Relaxed structures: Ba3AlO5

In Ba3AlO5, a fraction x of the Al atoms was replaced by Ga. Every composition used one cell of 18 atoms with 2 of these sites, and the atoms and the lattice relaxed.

Ba3AlO5 (I4/mcm), relaxed in vdW-DF3-opt2 (Quantum ESPRESSO):
{"group": "I4/mcm", "cell": {"a": 7.216, "c": 11.697}, "sites": [["Al", "4b", 0, 0.5, 0.25], ["Ba", "4a", 0, 0, 0.25], ["Ba", "8h", 0.1756, 0.3244, 0.5], ["O", "4c", 0, 0, 0], ["O", "16l", 0.1359, 0.3641, 0.1548]]}

Ba6AlGaO10 (I-42m), relaxed in PBEsol (our DFT code):
{"group": "I-42m", "cell": {"a": 7.131, "c": 11.704}, "sites": [["Al", "2a", 0, 0, 0], ["Ba", "4c", 0, 0.5, 0], ["Ba", "8i", 0.1745, 0.1745, 0.2507], ["Ga", "2b", 0, 0, 0.5], ["O", "4d", 0, 0.5, 0.25], ["O", "8i", 0.1362, 0.1362, 0.9043], ["O", "8i", 0.1424, 0.1424, 0.5995]]}

Ba6AlGaO10 (I-42m), relaxed in vdW-DF3-opt2 (Quantum ESPRESSO):
{"group": "I-42m", "cell": {"a": 7.22, "c": 11.78}, "sites": [["Al", "2a", 0, 0, 0], ["Ba", "4c", 0, 0.5, 0], ["Ba", "8i", 0.1742, 0.1742, 0.2511], ["Ga", "2b", 0, 0, 0.5], ["O", "4d", 0, 0.5, 0.25], ["O", "8i", 0.1355, 0.1355, 0.9048], ["O", "8i", 0.1421, 0.1421, 0.5991]]}

Ba6AlGaO10 (I-42m), relaxed in HSE06 (our DFT code):
{"group": "I-42m", "cell": {"a": 7.211, "c": 11.766}, "sites": [["Al", "2a", 0, 0, 0], ["Ba", "4c", 0, 0.5, 0], ["Ba", "8i", 0.1761, 0.1761, 0.2502], ["Ga", "2b", 0, 0, 0.5], ["O", "4d", 0, 0.5, 0.25], ["O", "8i", 0.1335, 0.1335, 0.9049], ["O", "8i", 0.1405, 0.1405, 0.5986]]}

Ba6AlGaO10 (I-42m), relaxed in HISS (our DFT code):
{"group": "I-42m", "cell": {"a": 7.175, "c": 11.726}, "sites": [["Al", "2a", 0, 0, 0], ["Ba", "4c", 0, 0.5, 0], ["Ba", "8i", 0.1753, 0.1753, 0.2502], ["Ga", "2b", 0, 0, 0.5], ["O", "4d", 0, 0.5, 0.25], ["O", "8i", 0.1335, 0.1335, 0.9051], ["O", "8i", 0.1403, 0.1403, 0.5981]]}

Ba3GaO5 (I4/mcm), relaxed in HSE06 (our DFT code):
{"group": "I4/mcm", "cell": {"a": 7.209, "c": 11.872}, "sites": [["Ba", "4a", 0, 0, 0.25], ["Ba", "8h", 0.1747, 0.3253, 0.5], ["Ga", "4b", 0, 0.5, 0.25], ["O", "4c", 0, 0, 0], ["O", "16l", 0.1397, 0.3603, 0.151]]}
